Relaxed structures: ZnAl2O4

Biaxial strain was applied to ZnAl2O4 in the (001) plane. Positive strain is tensile. The atoms and the rest of the lattice relaxed, so that the only stress is the imposed one.

ZnAl2O4 (Fd-3m), -2.4% biaxial strain in the (001) plane, relaxed in r2SCAN (VASP):
{"group": "I4_1/amd", "origin": 2, "cell": {"a": 5.577, "c": 8.292}, "sites": [["Al", "8d", 0, 0, 0.5], ["O", "16h", 0, 0.024, 0.2679], ["Zn", "4a", 0, 0.25, 0.875]]}

ZnAl2O4 (Fd-3m), -2.4% biaxial strain in the (001) plane, relaxed in PBEsol (GPAW):
{"group": "I4_1/amd", "origin": 2, "cell": {"a": 5.599, "c": 8.325}, "sites": [["Al", "8d", 0, 0, 0.5], ["O", "16h", 0, 0.0227, 0.2675], ["Zn", "4a", 0, 0.25, 0.875]]}

ZnAl2O4 (Fd-3m), -1.2% biaxial strain in the (001) plane, relaxed in r2SCAN (VASP):
{"group": "I4_1/amd", "origin": 2, "cell": {"a": 5.645, "c": 8.186}, "sites": [["Al", "8d", 0, 0, 0.5], ["O", "16h", 0, 0.0264, 0.2661], ["Zn", "4a", 0, 0.25, 0.875]]}

ZnAl2O4 (Fd-3m), -1.2% biaxial strain in the (001) plane, relaxed in PBEsol (GPAW):
{"group": "I4_1/amd", "origin": 2, "cell": {"a": 5.667, "c": 8.218}, "sites": [["Al", "8d", 0, 0, 0.5], ["O", "16h", 0, 0.0251, 0.2656], ["Zn", "4a", 0, 0.25, 0.875]]}

ZnAl2O4 (Fd-3m), +1.2% biaxial strain in the (001) plane, relaxed in r2SCAN (VASP):
{"group": "I4_1/amd", "origin": 2, "cell": {"a": 5.782, "c": 7.977}, "sites": [["Al", "8d", 0, 0, 0.5], ["O", "16h", 0, 0.0307, 0.2624], ["Zn", "4a", 0, 0.25, 0.875]]}

ZnAl2O4 (Fd-3m), +1.2% biaxial strain in the (001) plane, relaxed in PBEsol (GPAW):
{"group": "I4_1/amd", "origin": 2, "cell": {"a": 5.805, "c": 8.007}, "sites": [["Al", "8d", 0, 0, 0.5], ["O", "16h", 0, 0.0297, 0.2618], ["Zn", "4a", 0, 0.25, 0.875]]}

ZnAl2O4 (Fd-3m), +2.4% biaxial strain in the (001) plane, relaxed in r2SCAN (VASP):
{"group": "I4_1/amd", "origin": 2, "cell": {"a": 5.851, "c": 7.872}, "sites": [["Al", "8d", 0, 0, 0.5], ["O", "16h", 0, 0.0327, 0.2605], ["Zn", "4a", 0, 0.25, 0.875]]}

ZnAl2O4 (Fd-3m), +2.4% biaxial strain in the (001) plane, relaxed in PBEsol (GPAW):
{"group": "I4_1/amd", "origin": 2, "cell": {"a": 5.874, "c": 7.902}, "sites": [["Al", "8d", 0, 0, 0.5], ["O", "16h", 0, 0.0317, 0.2598], ["Zn", "4a", 0, 0.25, 0.875]]}

ZnAl2O4 (Fd-3m), +2.4% biaxial strain in the (001) plane, other dimensions held, relaxed in r2SCAN (VASP):
{"group": "I4_1/amd", "origin": 2, "cell": {"a": 5.851, "c": 8.081}, "sites": [["Al", "8d", 0, 0, 0.5], ["O", "16h", 0, 0.0311, 0.2631], ["Zn", "4a", 0, 0.25, 0.875]]}

ZnAl2O4 (Fd-3m), +2.4% biaxial strain in the (001) plane, other dimensions held, relaxed in PBEsol (GPAW):
{"group": "I4_1/amd", "origin": 2, "cell": {"a": 5.874, "c": 8.112}, "sites": [["Al", "8d", 0, 0, 0.5], ["O", "16h", 0, 0.0301, 0.2625], ["Zn", "4a", 0, 0.25, 0.875]]}
